Relaxed structures: MoS2

A uniaxial stress strained a sheet of MoS2 along a shortest lattice vector. Positive strain is tensile. The atoms and the rest of the lattice relaxed, so that the only stress is the imposed one.

A sheet of MoS2, relaxed in RPBE (Quantum ESPRESSO):
3
Lattice="3.2074 0 0 -1.6037 2.7777 0 0 0 16.1404" pbc="T T F"
S 1.604 0.926 6.507
Mo 0 1.852 8.07
S 1.604 0.926 9.633

A sheet of MoS2, relaxed in PBEsol (CP2K):
3
Lattice="3.1477 0 0 -1.5738 2.726 0 0 0 16.1404" pbc="T T F"
S 1.574 0.909 6.505
Mo 0 1.817 8.07
S 1.574 0.909 9.636

A sheet of MoS2, -1.5% uniaxial strain along a shortest lattice vector, relaxed in PBE (GPAW):
3
Lattice="3.1354 0 0 -1.5677 2.7666 0 0 0 16.1404" pbc="T T F"
S 1.568 0.92 6.501
Mo 0 1.848 8.07
S 1.568 0.92 9.64

A sheet of MoS2, -1.5% uniaxial strain along a shortest lattice vector, relaxed in r2SCAN (VASP):
3
Lattice="3.1355 0 0 -1.5678 2.7674 0 0 0 16.1404" pbc="T T F"
S 1.568 0.921 6.512
Mo 0 1.848 8.07
S 1.568 0.921 9.629

A sheet of MoS2, -1.5% uniaxial strain along a shortest lattice vector, relaxed in PBEsol (CP2K):
3
Lattice="3.1006 0 0 -1.5503 2.7354 0 0 0 16.1404" pbc="T T F"
S 1.55 0.91 6.499
Mo 0 1.827 8.07
S 1.55 0.91 9.642

A sheet of MoS2, +1.5% uniaxial strain along a shortest lattice vector, relaxed in PBE (GPAW):
3
Lattice="3.2309 0 0 -1.6154 2.7463 0 0 0 16.1404" pbc="T T F"
S 1.615 0.917 6.512
Mo 0 1.827 8.07
S 1.615 0.917 9.628

A sheet of MoS2, +1.5% uniaxial strain along a shortest lattice vector, relaxed in r2SCAN (VASP):
3
Lattice="3.231 0 0 -1.6155 2.746 0 0 0 16.1404" pbc="T T F"
S 1.616 0.917 6.523
Mo 0 1.827 8.07
S 1.616 0.917 9.617

A sheet of MoS2, +1.5% uniaxial strain along a shortest lattice vector, relaxed in PBEsol (CP2K):
3
Lattice="3.195 0 0 -1.5975 2.7161 0 0 0 16.1404" pbc="T T F"
S 1.597 0.907 6.511
Mo 0 1.807 8.07
S 1.597 0.907 9.629

A sheet of MoS2, +3% uniaxial strain along a shortest lattice vector, relaxed in PBE (GPAW):
3
Lattice="3.2786 0 0 -1.6393 2.7354 0 0 0 16.1404" pbc="T T F"
S 1.639 0.916 6.518
Mo 0 1.816 8.07
S 1.639 0.916 9.622

A sheet of MoS2, +3% uniaxial strain along a shortest lattice vector, relaxed in RPBE (Quantum ESPRESSO):
3
Lattice="3.3036 0 0 -1.6518 2.7558 0 0 0 16.1404" pbc="T T F"
S 1.652 0.922 6.518
Mo 0 1.83 8.07
S 1.652 0.922 9.622

A sheet of MoS2, +3% uniaxial strain along a shortest lattice vector, relaxed in r2SCAN (VASP):
3
Lattice="3.2788 0 0 -1.6394 2.7348 0 0 0 16.1404" pbc="T T F"
S 1.639 0.915 6.529
Mo 0 1.816 8.07
S 1.639 0.915 9.612

A sheet of MoS2, +3% uniaxial strain along a shortest lattice vector, relaxed in PBEsol (CP2K):
3
Lattice="3.2422 0 0 -1.6211 2.7057 0 0 0 16.1404" pbc="T T F"
S 1.621 0.906 6.517
Mo 0 1.796 8.07
S 1.621 0.906 9.624

A sheet of MoS2, +3% uniaxial strain along a shortest lattice vector, other dimensions held, relaxed in PBE (GPAW):
3
Lattice="3.2786 0 0 -1.6393 2.7566 0 0 0 16.1404" pbc="T T F"
S 1.639 0.922 6.522
Mo 0 1.832 8.07
S 1.639 0.922 9.618

A sheet of MoS2, +3% uniaxial strain along a shortest lattice vector, other dimensions held, relaxed in r2SCAN (VASP):
3
Lattice="3.2788 0 0 -1.6394 2.7568 0 0 0 16.1404" pbc="T T F"
S 1.639 0.922 6.532
Mo 0 1.832 8.07
S 1.639 0.922 9.608

A sheet of MoS2, +3% uniaxial strain along a shortest lattice vector, other dimensions held, relaxed in PBEsol (CP2K):
3
Lattice="3.2422 0 0 -1.6211 2.7261 0 0 0 16.1404" pbc="T T F"
S 1.621 0.912 6.521
Mo 0 1.811 8.07
S 1.621 0.912 9.62
